Relaxed structures: BaSnO2S

Hydrostatic pressure was applied to BaSnO2S. The atoms and the lattice relaxed at each pressure.

BaSnO2S (P4/mmm), at 2.5 GPa, relaxed in PBE (Quantum ESPRESSO):
{"group": "P4/mmm", "cell": {"a": 4.249, "c": 4.998}, "sites": [["Ba", "1d", 0.5, 0.5, 0.5], ["O", "2f", 0, 0.5, 0], ["S", "1b", 0, 0, 0.5], ["Sn", "1a", 0, 0, 0]]}

BaSnO2S (P4/mmm), at 5 GPa, relaxed in PBE (Quantum ESPRESSO):
{"group": "P4/mmm", "cell": {"a": 4.221, "c": 4.944}, "sites": [["Ba", "1d", 0.5, 0.5, 0.5], ["O", "2f", 0, 0.5, 0], ["S", "1b", 0, 0, 0.5], ["Sn", "1a", 0, 0, 0]]}

BaSnO2S (P4/mmm), at 10 GPa, relaxed in PBE (Quantum ESPRESSO):
{"group": "P4/mmm", "cell": {"a": 4.172, "c": 4.854}, "sites": [["Ba", "1d", 0.5, 0.5, 0.5], ["O", "2f", 0, 0.5, 0], ["S", "1b", 0, 0, 0.5], ["Sn", "1a", 0, 0, 0]]}
